Crystal record: ZrRhPdAg (Pmmm)

ZrRhPdAg was derived from ZrRhPdAu (Pmmm) by replacing Au by Ag.

Method
We optimised the atoms and lattice with plane-wave r2SCAN in our DFT code, keeping the symmetry. We then ran RPA@r2SCAN (VASP) on the result. For comparison we relaxed it with the hybrid HSE06 (our DFT code) and PBEsol (our DFT code).

Computing times, on virtual CPUs of a shared Intel Xeon server
Method | k-points | One run
r2SCAN (our DFT code) | 10×10×9 | 2 min on 1 CPU
PBEsol (our DFT code) | 10×10×9 | 89 s on 1 CPU
r2SCAN+SOC (our DFT code) | 10×10×9 | 3.9 min on 1 CPU
HSE06 (our DFT code) | 8×8×7 | 78 s on 4 CPUs
RPA@r2SCAN (VASP) | n/a | not given
One run is the wall time to compute the 4-atom cell from scratch, at fixed geometry with those k-points, plus any analysis of its bands, orbitals and charges, which differs between methods. The RPA's time for a cell covers about twenty starts of its program, on the primitive cell and several k-meshes, which count as one run.

The RPA's numerical error is about 5 meV per atom in a crystal with a clear gap and 15 in one without, or at times three times that, so it doesn't resolve smaller differences. The Fermi velocity is from interpolated bands, which at times puts it 10 to 20% too low. HSE06 tends to make a metal's bands too wide and its moments too large, so a GGA is often nearer to measurement. The density of states is a broadened average over interpolated bands, and can be 20% or more from the value at the Fermi level itself.

Structure
The crystal is orthorhombic (Pmmm). Its primitive cell in POSCAR format:
ZrRhPdAg
1.0
0 0 3.7223
4.0586 0 0
0 4.3056 0
Zr Rh Pd Ag
1 1 1 1
Direct
0 0 0
0.5 0.5 0
0.5 0 0.5
0 0.5 0.5

Properties
Property | r2SCAN | HSE06 | PBEsol | RPA@r2SCAN
Formation energy (eV/atom) | −0.588 | −0.691 | −0.589 | −0.587
Volume per atom (Å³) | 16.26 | 16.19 | 15.89 | n/a
Bulk modulus (GPa) | n/a | 174 | 187 | n/a
Density of states at E_F (states/eV per atom) | 0.20 | 0.16 | 0.21 | n/a
Shear modulus (GPa) | n/a | 79 | 86 | n/a
Debye temperature from elasticity (K) | n/a | 361 | 377 | n/a
Highest phonon at Γ (cm⁻¹) | 209 | 216 | 214 | n/a
Mean Fermi velocity (10⁵ m/s) | 4.2 | 4.9 | 3.9 | n/a

It has no band gap in r2SCAN. It has none in HSE06 either.

Stability
At 0 K, r2SCAN finds no imaginary vibration at the zone centre.